Relaxed structures: SbNO

A uniaxial stress strained SbNO along [001]. Positive strain is tensile. Indices refer to the conventional cell of the ordered crystal (I212121). The atoms and the rest of the lattice relaxed, so that the only stress is the imposed one.

SbNO (I212121), relaxed in LDA (CP2K):
{"group": "I2_12_12_1", "cell": {"a": 5.377, "b": 5.813, "c": 7.409}, "sites": [["N", "4a", 0.1941, 0.5, 0.25], ["O", "4b", 0.25, 0.0947, 0.5], ["Sb", "4c", 0, 0.25, 0.352]]}

SbNO (I212121), -1.5% uniaxial strain along [001], relaxed in HSE06 (our DFT code):
{"group": "I2_12_12_1", "cell": {"a": 5.388, "b": 5.856, "c": 7.782}, "sites": [["N", "4a", 0.1742, 0.5, 0.25], ["O", "4b", 0.25, 0.1191, 0.5], ["Sb", "4c", 0, 0.25, 0.3537]]}

SbNO (I212121), -1.5% uniaxial strain along [001], relaxed in PBEsol (our DFT code):
{"group": "I2_12_12_1", "cell": {"a": 5.438, "b": 5.873, "c": 7.465}, "sites": [["N", "4a", 0.187, 0.5, 0.25], ["O", "4b", 0.25, 0.104, 0.5], ["Sb", "4c", 0, 0.25, 0.3524]]}

SbNO (I212121), -1.5% uniaxial strain along [001], relaxed in r2SCAN (our DFT code):
{"group": "I2_12_12_1", "cell": {"a": 5.356, "b": 5.857, "c": 7.623}, "sites": [["N", "4a", 0.1854, 0.5, 0.25], ["O", "4b", 0.25, 0.1097, 0.5], ["Sb", "4c", 0, 0.25, 0.352]]}

SbNO (I212121), -1.5% uniaxial strain along [001], relaxed in LDA (CP2K):
{"group": "I2_12_12_1", "cell": {"a": 5.414, "b": 5.833, "c": 7.298}, "sites": [["N", "4a", 0.1933, 0.5, 0.25], ["O", "4b", 0.25, 0.0943, 0.5], ["Sb", "4c", 0, 0.25, 0.3518]]}

SbNO (I212121), -3% uniaxial strain along [001], relaxed in HSE06 (our DFT code):
{"group": "I2_12_12_1", "cell": {"a": 5.423, "b": 5.88, "c": 7.664}, "sites": [["N", "4a", 0.1739, 0.5, 0.25], ["O", "4b", 0.25, 0.1185, 0.5], ["Sb", "4c", 0, 0.25, 0.3533]]}

SbNO (I212121), -3% uniaxial strain along [001], relaxed in PBEsol (our DFT code):
{"group": "I2_12_12_1", "cell": {"a": 5.47, "b": 5.893, "c": 7.351}, "sites": [["N", "4a", 0.1866, 0.5, 0.25], ["O", "4b", 0.25, 0.1034, 0.5], ["Sb", "4c", 0, 0.25, 0.3521]]}

SbNO (I212121), -3% uniaxial strain along [001], relaxed in r2SCAN (our DFT code):
{"group": "I2_12_12_1", "cell": {"a": 5.391, "b": 5.879, "c": 7.507}, "sites": [["N", "4a", 0.1849, 0.5, 0.25], ["O", "4b", 0.25, 0.1091, 0.5], ["Sb", "4c", 0, 0.25, 0.3516]]}

SbNO (I212121), -3% uniaxial strain along [001], relaxed in LDA (CP2K):
{"group": "I2_12_12_1", "cell": {"a": 5.451, "b": 5.852, "c": 7.187}, "sites": [["N", "4a", 0.1926, 0.5, 0.25], ["O", "4b", 0.25, 0.0939, 0.5], ["Sb", "4c", 0, 0.25, 0.3516]]}

SbNO (I212121), -4.5% uniaxial strain along [001], relaxed in HSE06 (our DFT code):
{"group": "I2_12_12_1", "cell": {"a": 5.457, "b": 5.902, "c": 7.545}, "sites": [["N", "4a", 0.1736, 0.5, 0.25], ["O", "4b", 0.25, 0.1177, 0.5], ["Sb", "4c", 0, 0.25, 0.3529]]}

SbNO (I212121), -4.5% uniaxial strain along [001], relaxed in PBEsol (our DFT code):
{"group": "I2_12_12_1", "cell": {"a": 5.502, "b": 5.911, "c": 7.237}, "sites": [["N", "4a", 0.1863, 0.5, 0.25], ["O", "4b", 0.25, 0.1027, 0.5], ["Sb", "4c", 0, 0.25, 0.3517]]}

SbNO (I212121), -4.5% uniaxial strain along [001], relaxed in r2SCAN (our DFT code):
{"group": "I2_12_12_1", "cell": {"a": 5.426, "b": 5.899, "c": 7.391}, "sites": [["N", "4a", 0.1844, 0.5, 0.25], ["O", "4b", 0.25, 0.1084, 0.5], ["Sb", "4c", 0, 0.25, 0.3513]]}

SbNO (I212121), -4.5% uniaxial strain along [001], relaxed in LDA (CP2K):
{"group": "I2_12_12_1", "cell": {"a": 5.487, "b": 5.87, "c": 7.076}, "sites": [["N", "4a", 0.1919, 0.5, 0.25], ["O", "4b", 0.25, 0.0934, 0.5], ["Sb", "4c", 0, 0.25, 0.3514]]}

SbNO (I212121), -4.5% uniaxial strain along [001], other dimensions held, relaxed in HSE06 (our DFT code):
{"group": "I2_12_12_1", "cell": {"a": 5.353, "b": 5.83, "c": 7.545}, "sites": [["N", "4a", 0.1827, 0.5, 0.25], ["O", "4b", 0.25, 0.1107, 0.5], ["Sb", "4c", 0, 0.25, 0.3522]]}

SbNO (I212121), -4.5% uniaxial strain along [001], other dimensions held, relaxed in PBEsol (our DFT code):
{"group": "I2_12_12_1", "cell": {"a": 5.404, "b": 5.853, "c": 7.237}, "sites": [["N", "4a", 0.1942, 0.5, 0.25], ["O", "4b", 0.25, 0.0969, 0.5], ["Sb", "4c", 0, 0.25, 0.3508]]}

SbNO (I212121), -4.5% uniaxial strain along [001], other dimensions held, relaxed in r2SCAN (our DFT code):
{"group": "I2_12_12_1", "cell": {"a": 5.32, "b": 5.834, "c": 7.391}, "sites": [["N", "4a", 0.1934, 0.5, 0.25], ["O", "4b", 0.25, 0.102, 0.5], ["Sb", "4c", 0, 0.25, 0.3504]]}

SbNO (I212121), -4.5% uniaxial strain along [001], other dimensions held, relaxed in LDA (CP2K):
{"group": "I2_12_12_1", "cell": {"a": 5.376, "b": 5.813, "c": 7.076}, "sites": [["N", "4a", 0.2004, 0.5, 0.25], ["O", "4b", 0.25, 0.0877, 0.5], ["Sb", "4c", 0, 0.25, 0.3501]]}
